Relaxed structures: Si3N4

In Si3N4, every N atom was replaced by P, As or Sb. Each began in the structure of Si3N4, and the atoms and the lattice relaxed within its symmetry.

Si3P4 (I-43d), relaxed in PBE (VASP):
{"group": "I-43d", "cell": {"a": 8.082}, "sites": [["P", "16c", 0.0048, 0.4952, 0.5048], ["Si", "12b", 0, 0.25, 0.875]]}

Si3As4 (I-43d), relaxed in PBE (VASP):
{"group": "I-43d", "cell": {"a": 8.469}, "sites": [["As", "16c", 0.0126, 0.4874, 0.5126], ["Si", "12b", 0, 0.25, 0.875]]}
